Relaxed structures: InGa5P6

The amount of Al in InGa5P6 was varied, by putting it in place of one Ga atom (site 1 of 3) in cells of 72, 48 and 24 atoms. In each cell the atoms and the lattice relaxed.

InGa5P6 (Pmm2), relaxed in HSE06:
{"group": "Pmm2", "cell": {"a": 3.911, "b": 11.761, "c": 5.535}, "sites": [["Ga", "1c", 0.5, 0, 0.5021], ["Ga", "2g", 0, 0.1621, 0.0014], ["Ga", "2h", 0.5, 0.3266, 0.4992], ["In", "1b", 0, 0.5, 0.9996], ["P", "1a", 0, 0, 0.2548], ["P", "1d", 0.5, 0.5, 0.717], ["P", "2g", 0, 0.3224, 0.2574], ["P", "2h", 0.5, 0.164, 0.7553]]}

Al substituting for Ga (site 1 of 3) in InGa5P6 (Pmm2), 3.33% Al, relaxed in HSE06:
72
Lattice="0 -0.0002 11.0708 11.7354 0 0 0 11.7602 -0.0002" pbc="T T T"
Ga 0 1.907 0.008
Ga 3.912 1.906 0.008
Ga 7.824 1.906 0.008
Al 0 9.853 0.007
Ga 3.913 9.854 0.007
Ga 7.822 9.854 0.007
P 3.912 0 1.411
P 7.823 0 1.411
P 0 3.792 1.424
P 3.912 3.791 1.424
P 7.824 3.791 1.424
P 0 7.972 1.425
P 3.912 7.969 1.425
P 7.823 7.969 1.425
P 0 11.758 1.411
Ga 1.956 0.001 2.78
Ga 5.868 0 2.779
Ga 9.779 0.001 2.78
Ga 1.956 3.84 2.763
Ga 5.868 3.84 2.763
Ga 9.779 3.84 2.763
Ga 1.956 7.918 2.765
Ga 5.868 7.919 2.763
Ga 9.779 7.918 2.765
P 1.957 5.879 3.97
P 5.868 5.88 3.968
P 9.779 5.879 3.97
P 1.956 1.929 4.181
P 5.868 1.929 4.181
P 9.779 1.929 4.181
P 1.956 9.831 4.181
P 5.868 9.831 4.18
P 9.779 9.831 4.181
Ga 0 1.906 5.543
Ga 3.912 1.907 5.543
Ga 7.823 1.907 5.543
In 0 5.88 5.533
In 3.913 5.879 5.533
In 7.823 5.879 5.533
Ga 0 9.854 5.543
Ga 3.912 9.853 5.543
Ga 7.823 9.853 5.543
P 0 0 6.946
P 3.912 0 6.945
P 7.823 0 6.945
P 0 3.791 6.96
P 3.912 3.791 6.961
P 7.823 3.791 6.961
P 0 7.969 6.96
P 3.913 7.968 6.959
P 7.823 7.968 6.959
Ga 1.957 0 8.313
Ga 5.868 0 8.315
Ga 9.778 0 8.313
Ga 1.956 3.841 8.299
Ga 5.868 3.84 8.299
Ga 9.779 3.841 8.299
Ga 1.957 7.92 8.297
Ga 5.868 7.919 8.299
Ga 9.778 7.92 8.297
P 1.956 5.881 9.504
P 5.868 5.88 9.504
P 9.779 5.881 9.504
P 1.956 1.929 9.716
P 5.868 1.929 9.716
P 9.779 1.929 9.716
P 1.956 9.831 9.717
P 5.868 9.831 9.716
P 9.78 9.831 9.717
In 0 5.881 11.068
In 3.912 5.88 11.068
In 7.824 5.88 11.068

Al substituting for Ga (site 1 of 3) in InGa5P6 (Pmm2), 3.33% Al, relaxed in PBEsol:
72
Lattice="0 -0.0002 11.0148 11.6834 0 0 0 11.7103 -0.0002" pbc="T T T"
Ga 0 1.897 0.008
Ga 3.894 1.896 0.007
Ga 7.789 1.896 0.007
In 0 5.856 -0.001
In 3.894 5.855 0
In 7.789 5.855 0
Al 0 9.814 0.005
Ga 3.897 9.814 0.006
Ga 7.787 9.814 0.006
P 0 0.002 1.409
P 3.894 0 1.405
P 7.789 0 1.405
P 0 3.772 1.418
P 3.894 3.77 1.418
P 7.789 3.77 1.418
P 0 7.938 1.423
P 3.894 7.94 1.419
P 7.789 7.94 1.419
Ga 1.947 3.821 2.749
Ga 5.842 3.821 2.748
Ga 9.736 3.821 2.749
Ga 5.842 7.888 2.749
Ga 1.949 0.002 2.767
Ga 5.842 0 2.764
Ga 9.735 0.002 2.767
Ga 1.949 7.886 2.753
Ga 9.734 7.886 2.753
P 1.949 5.853 3.944
P 5.842 5.854 3.94
P 9.734 5.853 3.944
P 1.948 1.92 4.162
P 5.842 1.92 4.16
P 9.735 1.92 4.162
P 1.947 9.791 4.161
P 5.842 9.791 4.16
P 9.736 9.791 4.161
Ga 0 1.896 5.514
Ga 3.896 1.897 5.514
Ga 7.788 1.897 5.514
In 0 5.855 5.507
In 3.897 5.853 5.507
In 7.787 5.853 5.507
Ga 0 9.814 5.514
Ga 3.895 9.814 5.513
Ga 7.788 9.814 5.513
P 0 0 6.912
P 3.896 0.001 6.91
P 7.788 0.001 6.91
P 0 3.771 6.926
P 3.895 3.77 6.928
P 7.788 3.77 6.928
P 0 7.94 6.926
P 3.896 7.938 6.924
P 7.787 7.938 6.924
Ga 1.949 0.001 8.269
Ga 5.842 0 8.272
Ga 9.734 0.001 8.269
Ga 1.947 3.822 8.258
Ga 5.842 3.821 8.259
Ga 9.736 3.822 8.258
Ga 1.95 7.888 8.254
Ga 5.842 7.888 8.257
Ga 9.733 7.888 8.254
P 1.947 5.856 9.449
P 9.736 5.856 9.449
P 5.842 5.855 9.45
P 1.947 1.919 9.668
P 5.842 1.919 9.669
P 9.736 1.919 9.668
P 1.953 9.791 9.664
P 5.842 9.791 9.668
P 9.731 9.791 9.664

Al substituting for Ga (site 1 of 3) in InGa5P6 (Pmm2), 3.33% Al, relaxed in r2SCAN:
72
Lattice="0 -0.0003 11.0511 11.7122 0 0 0 11.7415 -0.0003" pbc="T T T"
Ga 0 1.902 0.009
Ga 3.904 1.901 0.008
Ga 7.808 1.901 0.008
Al 0 9.839 0.007
Ga 3.906 9.841 0.007
Ga 7.806 9.841 0.007
P 0 0 1.412
P 3.904 0 1.409
P 7.808 0 1.409
P 0 3.78 1.424
P 3.904 3.778 1.423
P 7.808 3.778 1.423
P 0 7.962 1.427
P 3.904 7.963 1.424
P 7.808 7.963 1.424
Ga 1.953 0.001 2.777
Ga 5.856 0 2.774
Ga 9.759 0.001 2.777
Ga 1.952 3.831 2.758
Ga 5.856 3.831 2.757
Ga 9.76 3.831 2.758
Ga 1.953 7.907 2.761
Ga 5.856 7.91 2.758
Ga 9.759 7.907 2.761
P 1.954 5.869 3.955
P 5.856 5.87 3.952
P 9.759 5.869 3.955
P 1.953 1.925 4.176
P 5.856 1.925 4.174
P 9.759 1.925 4.176
P 1.952 9.817 4.175
P 5.856 9.817 4.174
P 9.76 9.817 4.175
Ga 0 1.901 5.534
Ga 3.905 1.902 5.534
Ga 7.807 1.902 5.534
In 0 5.871 5.524
In 3.906 5.869 5.524
In 7.806 5.869 5.524
Ga 0 9.84 5.533
Ga 3.904 9.84 5.533
Ga 7.808 9.84 5.533
P 0 0 6.934
P 3.905 0 6.933
P 7.807 0 6.933
P 0 3.779 6.95
P 0 7.963 6.949
P 3.906 7.962 6.947
P 7.807 7.962 6.947
P 3.905 3.778 6.951
P 7.808 3.778 6.951
Ga 1.954 0.001 8.298
Ga 5.856 0 8.3
Ga 9.758 0.001 8.298
Ga 1.952 3.832 8.284
Ga 5.856 3.831 8.285
Ga 9.76 3.832 8.284
Ga 1.955 7.91 8.281
Ga 5.856 7.91 8.284
Ga 9.758 7.91 8.281
P 1.952 5.871 9.478
P 5.856 5.871 9.479
P 9.76 5.871 9.478
P 1.952 1.925 9.7
P 5.856 1.924 9.701
P 9.76 1.925 9.7
P 1.955 9.817 9.698
P 5.856 9.817 9.7
P 9.757 9.817 9.698
In 0 5.871 11.049
In 3.904 5.871 11.049
In 7.808 5.871 11.049

Al substituting for Ga (site 1 of 3) in InGa5P6 (Pmm2), 5% Al, relaxed in HSE06:
48
Lattice="-7.8183 0.0002 -5.5375 7.8183 0.0002 -5.5375 0 -11.7619 0.0003" pbc="T T T"
Ga 0 -9.855 -11.066
Al 0 -1.907 -11.068
P 0 -7.969 -9.65
P 0 -0.002 -9.664
P 0 -3.789 -9.65
Ga -1.954 -7.921 -8.31
Ga 1.954 -7.921 -8.31
Ga -1.955 -3.843 -8.309
Ga 1.955 -3.843 -8.309
Ga -1.955 0.001 -8.294
Ga 1.955 0.001 -8.294
P -1.955 -5.882 -7.104
P 1.955 -5.882 -7.104
P -5.864 -9.832 -6.893
P -1.955 -9.832 -6.892
P 1.955 -9.832 -6.892
P 5.864 -9.832 -6.893
P -5.864 -1.929 -6.892
P -1.954 -1.929 -6.892
P 1.954 -1.929 -6.892
P 5.864 -1.929 -6.892
Ga -3.909 -9.855 -5.529
Ga 0 -9.855 -5.53
Ga 3.909 -9.855 -5.529
In -3.91 -5.882 -5.539
In 0 -5.881 -5.54
In 3.91 -5.882 -5.539
Ga -3.908 -1.907 -5.53
Ga 0 -1.907 -5.53
Ga 3.908 -1.907 -5.53
P -3.909 -7.97 -4.112
P 0 -7.97 -4.113
P 3.909 -7.97 -4.112
P -3.91 -3.793 -4.113
P 0 -3.792 -4.113
P 3.91 -3.793 -4.113
P -3.909 0.001 -4.127
P 0 0 -4.127
P 3.909 0.001 -4.127
Ga -1.954 -7.92 -2.773
Ga 1.954 -7.92 -2.773
Ga -1.956 -3.841 -2.774
Ga 1.956 -3.841 -2.774
Ga -1.955 0.001 -2.758
Ga 1.955 0.001 -2.758
P -1.954 -5.88 -1.567
P 1.954 -5.88 -1.567
In 0 -5.88 -0.002

Al substituting for Ga (site 1 of 3) in InGa5P6 (Pmm2), 5% Al, relaxed in PBEsol:
48
Lattice="-7.7816 0.0002 -5.5109 7.7816 0.0002 -5.5109 0 -11.7134 0.0004" pbc="T T T"
Ga 0 -9.815 -11.013
Al 0 -1.897 -11.016
P 0 -11.711 -9.612
P 0 -7.939 -9.603
P 0 -3.773 -9.598
Ga -1.947 -11.711 -8.252
Ga 1.947 -11.711 -8.252
Ga -1.945 -7.891 -8.269
Ga 1.945 -7.891 -8.269
Ga -1.947 -3.826 -8.267
Ga 1.947 -3.826 -8.267
P -1.947 -5.858 -7.075
P 1.947 -5.858 -7.075
P -5.837 -9.793 -6.859
P -1.946 -9.793 -6.857
P 1.946 -9.793 -6.857
P 5.837 -9.793 -6.859
P -5.831 -1.919 -6.862
P -1.944 -1.92 -6.858
P 1.944 -1.92 -6.858
P 5.831 -1.919 -6.862
Ga -3.892 -9.816 -5.504
Ga 0 -9.817 -5.504
Ga 3.892 -9.816 -5.504
In -3.893 -5.859 -5.51
In 0 -5.856 -5.511
In 3.893 -5.859 -5.51
Ga -3.888 -1.896 -5.504
Ga 0 -1.896 -5.504
Ga 3.888 -1.896 -5.504
P -3.891 -7.942 -4.09
P 0 -7.941 -4.092
P 3.891 -7.942 -4.09
P -3.892 -3.773 -4.094
P 0 -3.772 -4.092
P 3.892 -3.773 -4.094
P -3.892 0.001 -4.107
P 0 0 -4.106
P 3.892 0.001 -4.107
Ga -1.945 -7.89 -2.759
Ga 1.945 -7.89 -2.759
Ga -1.948 -3.823 -2.762
Ga 1.948 -3.823 -2.762
Ga -1.947 -11.711 -2.746
Ga 1.947 -11.711 -2.746
P -1.945 -5.856 -1.567
P 1.945 -5.856 -1.567
In 0 -5.856 0

Al substituting for Ga (site 1 of 3) in InGa5P6 (Pmm2), 5% Al, relaxed in r2SCAN:
48
Lattice="-7.8026 0.0002 -5.5282 7.8026 0.0002 -5.5282 0 -11.7441 0.0004" pbc="T T T"
Ga 0 -9.841 -11.046
Al 0 -1.902 -11.049
P 0 -7.963 -9.632
P 0 -3.78 -9.629
P 0 0.001 -9.644
Ga -1.952 -11.742 -8.278
Ga 1.952 -11.742 -8.278
Ga -1.951 -7.912 -8.296
Ga 1.951 -7.912 -8.296
Ga -1.952 -3.835 -8.294
Ga 1.952 -3.835 -8.294
P -1.952 -5.873 -7.1
P 1.952 -5.873 -7.1
P -5.852 -9.818 -6.88
P -1.951 -9.818 -6.878
P 1.951 -9.818 -6.878
P 5.852 -9.818 -6.88
P -5.849 -1.924 -6.882
P -1.95 -1.925 -6.88
P 1.95 -1.925 -6.88
P 5.849 -1.924 -6.882
Ga -3.902 -9.842 -5.52
Ga 0 -9.843 -5.519
Ga 3.902 -9.842 -5.52
In -3.903 -5.873 -5.529
In 0 -5.872 -5.529
In 3.903 -5.873 -5.529
Ga -3.899 -1.901 -5.521
Ga 0 -1.901 -5.52
Ga 3.899 -1.901 -5.521
P -3.902 -7.964 -4.103
P 0 -7.964 -4.104
P 3.902 -7.964 -4.103
P -3.903 -3.781 -4.106
P 0 -3.779 -4.104
P 3.903 -3.781 -4.106
P -3.902 0.001 -4.12
P 0 0 -4.119
P 3.902 0.001 -4.12
Ga -1.953 -11.743 -2.754
Ga 1.953 -11.743 -2.754
Ga -1.95 -7.911 -2.768
Ga 1.95 -7.911 -2.768
Ga -1.953 -3.832 -2.771
Ga 1.953 -3.832 -2.771
P -1.95 -5.871 -1.574
P 1.95 -5.871 -1.574
In 0 -5.871 -0.001

Al substituting for Ga (site 1 of 3) in InGa5P6 (Pmm2), 10% Al, relaxed in HSE06:
24
Lattice="-3.9121 0.0003 -5.5368 3.9121 0.0003 -5.5368 0 -11.7586 0.0007" pbc="T T T"
Ga 0 -9.851 -11.065
Al 0 -1.907 -11.067
P 0 -0.001 -9.663
P 0 -7.967 -9.648
P 0 -3.789 -9.65
Ga -1.955 -11.757 -8.293
Ga 1.955 -11.757 -8.293
P -1.957 -5.879 -7.102
P 1.957 -5.879 -7.102
P -1.956 -9.829 -6.89
P 1.956 -9.829 -6.89
P -1.957 -1.929 -6.89
P 1.957 -1.929 -6.89
Ga 0 -9.852 -5.529
In 0 -5.879 -5.54
Ga 0 -1.906 -5.53
P 0 -7.968 -4.111
P 0 -3.79 -4.111
P 0 0.001 -4.125
Ga -1.956 -7.918 -2.773
Ga 1.956 -7.918 -2.773
Ga -1.957 -3.842 -2.773
Ga 1.957 -3.842 -2.773
In 0 -5.88 -0.002

Al substituting for Ga (site 1 of 3) in InGa5P6 (Pmm2), 10% Al, relaxed in PBEsol:
24
Lattice="-3.8956 0.0004 -5.5108 3.8956 0.0004 -5.5108 0 -11.7088 0.0007" pbc="T T T"
Ga 0 -9.809 -11.014
Al 0 -1.896 -11.017
P 0 -11.704 -9.613
P 0 -7.937 -9.6
P 0 -3.774 -9.601
Ga -1.947 -11.705 -8.255
Ga 1.947 -11.705 -8.255
P -1.949 -5.855 -7.075
P 1.949 -5.855 -7.075
P -1.949 -9.787 -6.856
P 1.949 -9.787 -6.856
P -1.944 -1.919 -6.861
P 1.944 -1.919 -6.861
Ga 0 -9.812 -5.504
In 0 -5.854 -5.512
Ga 0 -1.896 -5.505
P 0 -7.938 -4.09
P 0 -3.77 -4.09
P 0 0.001 -4.104
Ga -1.948 -7.888 -2.759
Ga 1.948 -7.888 -2.759
Ga -1.949 -3.825 -2.76
Ga 1.949 -3.825 -2.76
In 0 -5.857 -0.001

Al substituting for Ga (site 1 of 3) in InGa5P6 (Pmm2), 10% Al, relaxed in r2SCAN:
24
Lattice="-3.9051 0.0004 -5.5282 3.9051 0.0004 -5.5282 0 -11.7412 0.0008" pbc="T T T"
Ga 0 -9.837 -11.047
Al 0 -1.902 -11.05
P 0 -11.739 -9.645
P 0 -7.961 -9.63
P 0 -3.781 -9.632
Ga -1.952 -11.738 -8.28
Ga 1.952 -11.738 -8.28
P -1.953 -5.871 -7.099
P 1.953 -5.871 -7.099
P -1.953 -9.814 -6.877
P 1.953 -9.814 -6.877
P -1.951 -1.925 -6.881
P 1.951 -1.925 -6.881
Ga 0 -9.839 -5.52
In 0 -5.87 -5.53
Ga 0 -1.901 -5.522
P 0 -7.962 -4.102
P 0 -3.778 -4.103
P 0 0.001 -4.118
Ga -1.952 -7.91 -2.768
Ga 1.952 -7.91 -2.768
Ga -1.954 -3.834 -2.769
Ga 1.954 -3.834 -2.769
In 0 -5.873 -0.001
